Relaxed structures: HfTa4C5

Films of HfTa4C5 with (001) faces were cut to different thicknesses. Each has the bulk's composition, and bare surfaces. The in-plane lattice was held at the bulk's, and all atoms relaxed.

The (001) surface of HfTa4C5 (I4/m), 4.5 Å film, relaxed in r2SCAN:
20
Lattice="7.1009 0 0 0 7.1009 0 0 0 15.2355" pbc="T T F"
C 0 0 6.488
C 2.839 1.388 6.478
C 5.713 2.839 6.478
Hf 3.55 3.55 6.467
C 1.388 4.262 6.478
C 4.262 5.713 6.478
Ta 4.989 0.708 6.626
Ta 0.708 2.112 6.626
Ta 6.393 4.989 6.626
Ta 2.112 6.393 6.626
Ta 2.842 1.438 8.61
Ta 5.663 2.842 8.61
Ta 1.438 4.258 8.61
Ta 4.258 5.663 8.61
C 3.55 3.55 8.748
Hf 0 0 8.768
C 4.939 0.712 8.757
C 0.712 2.162 8.757
C 6.389 4.939 8.757
C 2.162 6.389 8.757

The (001) surface of HfTa4C5 (I4/m), 4.5 Å film, relaxed in PBEsol:
20
Lattice="7.0627 0 0 0 7.0627 0 0 0 15.2355" pbc="T T F"
C 0 0 6.48
C 2.823 1.381 6.479
C 5.682 2.823 6.479
Hf 3.531 3.531 6.482
C 1.381 4.24 6.479
C 4.24 5.682 6.479
Ta 4.963 0.704 6.627
Ta 0.704 2.1 6.627
Ta 6.359 4.963 6.627
Ta 2.1 6.359 6.627
Ta 2.827 1.431 8.608
Ta 5.632 2.827 8.608
Ta 1.431 4.236 8.608
Ta 4.236 5.632 8.608
Hf 0 0 8.753
C 4.913 0.709 8.756
C 0.709 2.15 8.756
C 3.531 3.531 8.755
C 6.354 4.913 8.756
C 2.15 6.354 8.756

The (001) surface of HfTa4C5 (I4/m), 6.7 Å film, relaxed in r2SCAN:
30
Lattice="7.1009 0 0 0 7.1009 0 0 0 17.4709" pbc="T T F"
C 0 0 6.42
C 2.835 1.383 6.447
C 5.718 2.835 6.447
C 1.383 4.266 6.447
C 4.266 5.718 6.447
Hf 3.55 3.55 6.505
Ta 4.974 0.718 6.655
Ta 0.718 2.127 6.655
Ta 6.383 4.974 6.655
Ta 2.127 6.383 6.655
Hf 0 0 8.735
C 4.951 0.703 8.735
Ta 2.865 1.472 8.735
C 0.703 2.15 8.735
Ta 5.629 2.865 8.735
C 3.55 3.55 8.735
Ta 1.472 4.236 8.735
C 6.398 4.951 8.735
Ta 4.236 5.629 8.735
C 2.15 6.398 8.735
Ta 4.974 0.718 10.816
Ta 0.718 2.127 10.816
Ta 6.383 4.974 10.816
Ta 2.127 6.383 10.816
C 2.835 1.383 11.024
C 5.718 2.835 11.024
Hf 3.55 3.55 10.966
C 1.383 4.266 11.024
C 4.266 5.718 11.024
C 0 0 11.051

The (001) surface of HfTa4C5 (I4/m), 6.7 Å film, relaxed in PBEsol:
30
Lattice="7.0627 0 0 0 7.0627 0 0 0 17.4709" pbc="T T F"
C 0 0 6.426
C 2.82 1.377 6.457
C 5.686 2.82 6.457
Hf 3.531 3.531 6.525
C 1.377 4.242 6.457
C 4.242 5.686 6.457
Ta 4.949 0.712 6.661
Ta 0.712 2.114 6.661
Ta 6.35 4.949 6.661
Ta 2.114 6.35 6.661
Hf 0 0 8.735
C 4.924 0.702 8.735
Ta 2.844 1.454 8.735
C 0.702 2.138 8.735
Ta 5.608 2.844 8.735
C 3.531 3.531 8.735
Ta 1.454 4.219 8.735
C 6.361 4.924 8.735
Ta 4.219 5.608 8.735
C 2.138 6.361 8.735
Ta 4.949 0.712 10.81
Ta 0.712 2.114 10.81
Ta 6.35 4.949 10.81
Ta 2.114 6.35 10.81
Hf 3.531 3.531 10.946
C 0 0 11.045
C 2.82 1.377 11.013
C 5.686 2.82 11.013
C 1.377 4.242 11.013
C 4.242 5.686 11.013
